Relaxed structures: InGa5N6

In InGa5N6, one Ga atom in 15 (site 1 of 5) was replaced by Si or Hg. All runs used one cell of 36 atoms, in which the atoms and the lattice relaxed.

Si substituting for Ga (site 1 of 5) in InGa5N6 (P3m1), 1 in 15, relaxed in PBEsol (VASP):
{"group": "P31m", "cell": {"a": 5.583, "c": 15.966}, "sites": [["Ga", "1a", 0, 0, 0.0106], ["Ga", "1a", 0, 0, 0.3327], ["Ga", "2b", "1/3", "2/3", 0.0098], ["Ga", "2b", "1/3", "2/3", 0.3339], ["Ga", "2b", "1/3", "2/3", 0.6555], ["Ga", "3c", 0, 0.6655, 0.4953], ["Ga", "3c", 0, 0.6661, 0.1717], ["In", "3c", 0, 0.6688, 0.832], ["N", "1a", 0, 0, 0.2116], ["N", "1a", 0, 0, 0.5415], ["N", "1a", 0, 0, 0.8908], ["N", "2b", "1/3", "2/3", 0.2125], ["N", "2b", "1/3", "2/3", 0.5339], ["N", "2b", "1/3", "2/3", 0.8891], ["N", "3c", 0, 0.6661, 0.0502], ["N", "3c", 0, 0.6685, 0.3742], ["N", "3c", 0, 0.6956, 0.6897], ["Si", "1a", 0, 0, 0.6538]]}

Hg substituting for Ga (site 1 of 5) in InGa5N6 (P3m1), 1 in 15, spin-polarized, relaxed in r2SCAN (VASP):
{"group": "P31m", "cell": {"a": 5.657, "c": 16.044}, "sites": [["Ga", "1a", 0, 0, 0.0101], ["Ga", "1a", 0, 0, 0.334], ["Ga", "2b", "1/3", "2/3", 0.0124], ["Ga", "2b", "1/3", "2/3", 0.3311], ["Ga", "2b", "1/3", "2/3", 0.6557], ["Ga", "3c", 0, 0.6644, 0.4921], ["Ga", "3c", 0, 0.6683, 0.1718], ["Hg", "1a", 0, 0, 0.6603], ["In", "3c", 0, 0.6618, 0.8345], ["N", "1a", 0, 0, 0.211], ["N", "1a", 0, 0, 0.5188], ["N", "1a", 0, 0, 0.8883], ["N", "2b", "1/3", "2/3", 0.2089], ["N", "2b", "1/3", "2/3", 0.5329], ["N", "2b", "1/3", "2/3", 0.8927], ["N", "3c", 0, 0.6192, 0.7026], ["N", "3c", 0, 0.6631, 0.3693], ["N", "3c", 0, 0.6682, 0.0497]]}

Hg substituting for Ga (site 1 of 5) in InGa5N6 (P3m1), 1 in 15, spin-polarized, relaxed in PBEsol (VASP):
{"group": "P31m", "cell": {"a": 5.641, "c": 16.012}, "sites": [["Ga", "1a", 0, 0, 0.01], ["Ga", "1a", 0, 0, 0.3341], ["Ga", "2b", "1/3", "2/3", 0.0124], ["Ga", "2b", "1/3", "2/3", 0.3312], ["Ga", "2b", "1/3", "2/3", 0.6557], ["Ga", "3c", 0, 0.6645, 0.4923], ["Ga", "3c", 0, 0.6682, 0.1719], ["Hg", "1a", 0, 0, 0.6601], ["In", "3c", 0, 0.6618, 0.8341], ["N", "1a", 0, 0, 0.2111], ["N", "1a", 0, 0, 0.5191], ["N", "1a", 0, 0, 0.8884], ["N", "2b", "1/3", "2/3", 0.209], ["N", "2b", "1/3", "2/3", 0.533], ["N", "2b", "1/3", "2/3", 0.8927], ["N", "3c", 0, 0.6209, 0.7023], ["N", "3c", 0, 0.6631, 0.3694], ["N", "3c", 0, 0.6682, 0.0497]]}
